Relaxed structures: NbMoCN

One point defect at a time was put into NbMoCN: C-on-N antisite; Mo vacancy; Nb-on-Mo antisite. The perfect cell has 32 atoms. Its lattice was held, and the atoms relaxed.

A neutral C-on-N antisite in NbMoCN (P-6m2), 32-atom cell, relaxed in r2SCAN:
{"group": "P3m1", "cell": {"a": 5.877, "c": 11.475}, "sites": [["C", "1a", 0, 0, 0.2429], ["C", "1c", "2/3", "1/3", 0.5014], ["C", "1c", "2/3", "1/3", 0.9985], ["C", "3d", 0.1668, 0.3336, 0.9997], ["C", "3d", 0.1668, 0.3336, 0.5001], ["Mo", "1b", "1/3", "2/3", 0.1223], ["Mo", "1b", "1/3", "2/3", 0.879], ["Mo", "3d", 0.3295, 0.1648, 0.1222], ["Mo", "3d", 0.3356, 0.1678, 0.8784], ["N", "1a", 0, 0, 0.7554], ["N", "3d", 0, 0.5, 0.7552], ["N", "3d", 0.5002, 0.0004, 0.2439], ["Nb", "1b", "1/3", "2/3", 0.3737], ["Nb", "1b", "1/3", "2/3", 0.6264], ["Nb", "3d", 0.3329, 0.1664, 0.6265], ["Nb", "3d", 0.3352, 0.1676, 0.3739]]}

A neutral Mo vacancy in NbMoCN (P-6m2), 32-atom cell, relaxed in r2SCAN:
{"group": "P3m1", "cell": {"a": 5.877, "c": 11.475}, "sites": [["C", "1c", "2/3", "1/3", 0.5023], ["C", "1c", "2/3", "1/3", 0.9937], ["C", "3d", 0.1634, 0.3267, 0.001], ["C", "3d", 0.1683, 0.3365, 0.5018], ["Mo", "1b", "1/3", "2/3", 0.1128], ["Mo", "3d", 0.3063, 0.1531, 0.8791], ["Mo", "3d", 0.3561, 0.178, 0.1201], ["N", "1a", 0, 0, 0.2471], ["N", "1a", 0, 0, 0.7515], ["N", "3d", 0.0017, 0.5008, 0.2432], ["N", "3d", 0.5065, 0.013, 0.7514], ["Nb", "1b", "1/3", "2/3", 0.376], ["Nb", "1b", "1/3", "2/3", 0.6445], ["Nb", "3d", 0.33, 0.165, 0.3744], ["Nb", "3d", 0.3383, 0.1692, 0.627]]}

A neutral Mo vacancy in NbMoCN (P-6m2), 32-atom cell, relaxed in PBEsol:
{"group": "P3m1", "cell": {"a": 5.825, "c": 11.448}, "sites": [["C", "1b", "1/3", "2/3", 0.5015], ["C", "1b", "1/3", "2/3", 0.9983], ["C", "3d", 0.33, 0.165, 0.5018], ["C", "3d", 0.3408, 0.1704, 0.9993], ["Mo", "1a", 0, 0, 0.1158], ["Mo", "3d", 0.0068, 0.5034, 0.12], ["Mo", "3d", 0.5042, 0.0085, 0.8769], ["N", "1c", "2/3", "1/3", 0.2454], ["N", "1c", "2/3", "1/3", 0.7573], ["N", "3d", 0.166, 0.332, 0.2425], ["N", "3d", 0.1736, 0.3472, 0.7538], ["Nb", "1a", 0, 0, 0.3753], ["Nb", "1a", 0, 0, 0.6412], ["Nb", "3d", 0.0039, 0.502, 0.6275], ["Nb", "3d", 0.5007, 0.0014, 0.3739]]}

A neutral Nb-on-Mo antisite in NbMoCN (P-6m2), 32-atom cell, relaxed in r2SCAN:
{"group": "P3m1", "cell": {"a": 5.877, "c": 11.475}, "sites": [["C", "1b", "1/3", "2/3", 0.4996], ["C", "1b", "1/3", "2/3", 0.9998], ["C", "3d", 0.3334, 0.1667, 0.4996], ["C", "3d", 0.3374, 0.1687, 0.0019], ["Mo", "1a", 0, 0, 0.1215], ["Mo", "3d", 0.0062, 0.5031, 0.1222], ["Mo", "3d", 0.5016, 0.0033, 0.8789], ["N", "1c", "2/3", "1/3", 0.2448], ["N", "1c", "2/3", "1/3", 0.7546], ["N", "3d", 0.1666, 0.3331, 0.2452], ["N", "3d", 0.1677, 0.3355, 0.7545], ["Nb", "1a", 0, 0, 0.3734], ["Nb", "1a", 0, 0, 0.6243], ["Nb", "1a", 0, 0, 0.8759], ["Nb", "3d", 0, 0.5, 0.6259], ["Nb", "3d", 0.5006, 0.0012, 0.3738]]}

A neutral Nb-on-Mo antisite in NbMoCN (P-6m2), 32-atom cell, relaxed in PBEsol:
{"group": "P3m1", "cell": {"a": 5.825, "c": 11.448}, "sites": [["C", "1b", "1/3", "2/3", 0.0005], ["C", "1b", "1/3", "2/3", 0.4996], ["C", "3d", 0.3334, 0.1667, 0.4995], ["C", "3d", 0.3376, 0.1688, 0.0016], ["Mo", "1a", 0, 0, 0.1221], ["Mo", "3d", 0.0026, 0.5013, 0.1225], ["Mo", "3d", 0.5005, 0.001, 0.8784], ["N", "1c", "2/3", "1/3", 0.2446], ["N", "1c", "2/3", "1/3", 0.7554], ["N", "3d", 0.1666, 0.3331, 0.2446], ["N", "3d", 0.168, 0.336, 0.7548], ["Nb", "1a", 0, 0, 0.3732], ["Nb", "1a", 0, 0, 0.6249], ["Nb", "1a", 0, 0, 0.8759], ["Nb", "3d", 0.5002, 0.0003, 0.6263], ["Nb", "3d", 0.5003, 0.0005, 0.3734]]}
